Computed properties of Ca2PdIr3Ge2P2 (C2)

This crystal was built from CaRh2GeP (I4mm) by replacing 25% of the Rh by Pd in an ordered pattern, then replacing Rh by Ir.

Method
We optimised the atoms and lattice with plane-wave r2SCAN in VASP, keeping the symmetry. We then ran the hybrid HSE06 (VASP) on the result. For comparison we relaxed it with the machine-learned potential PET-OMat-S.

Computing times, on virtual CPUs of a shared Intel Xeon server
Method | k-points | One run
r2SCAN (VASP) | 7×6×7 | not given
r2SCAN (GPAW) | 7×6×7 | 11 min on 8 CPUs
M11-L (VASP) | 7×6×7 | not given
HSE06 (VASP) | 6×6×6 | not given
PET-OMat-S | n/a | under 1 s on 1 CPU
PBEsol+DMFT (w2dynamics) | 6×6×6 | not given
One run is the wall time to compute the 10-atom cell from scratch, at fixed geometry with those k-points, plus any analysis of its bands, orbitals and charges, which differs between methods. HSE06 (VASP) takes its exact exchange from every second k-point along each axis. DMFT's k-points and times are for primitive cells, which can have fewer atoms, and one run covers its bands and all the iterations of its loop.

The formation energy's elemental references include orthorhombic P. HSE06 tends to make a metal's bands too wide and its moments too large, so a GGA is often nearer to measurement. The density of states is a broadened average over interpolated bands, and can be 20% or more from the value at the Fermi level itself.

Structure
data_Ca2PdIr3Ge2P2
_symmetry_space_group_name_H-M 'C2'
_symmetry_Int_Tables_number 5
_cell_length_a 5.805
_cell_length_b 10.15
_cell_length_c 5.814
_cell_angle_alpha 90
_cell_angle_beta 90.51
_cell_angle_gamma 90
loop_
_atom_site_label
_atom_site_fract_x
_atom_site_fract_y
_atom_site_fract_z
P1 0.2542 0.1267 0.7447
Ca1 0.25 0.2501 0.2498
Ge1 0.2491 0.37 0.7471
Pd1 0 0.0066 0
Ir1 0 0.5081 0.5
Ir2 0 0.51 0
Ir3 0 0.0104 0.5

Stability
At 0 K, PET-OMat-S finds no imaginary vibration in a supercell of 80 atoms.

Properties
Property | r2SCAN | HSE06 | PET-OMat-S
Formation energy (eV/atom) | −0.815 | n/a | −0.733
Volume per atom (Å³) | 17.13 | n/a | 17.46
Bulk modulus (GPa) | n/a | n/a | 109
Density of states at E_F (states/eV per atom) | 0.44 | 0.31 | n/a

It has no band gap in r2SCAN. It has none in HSE06 either. Dynamical mean-field theory (PBEsol+DMFT in w2dynamics; U = 5.1 eV and J = 0.7 eV on Pd d; a static U of 2 eV on P p) describes the paramagnet at 600 K. Such results depend on U and J, and some true Mott insulators stay metals. The paramagnet is a Fermi liquid. It has a mass enhancement of 1.0 and no large unscreened d moment.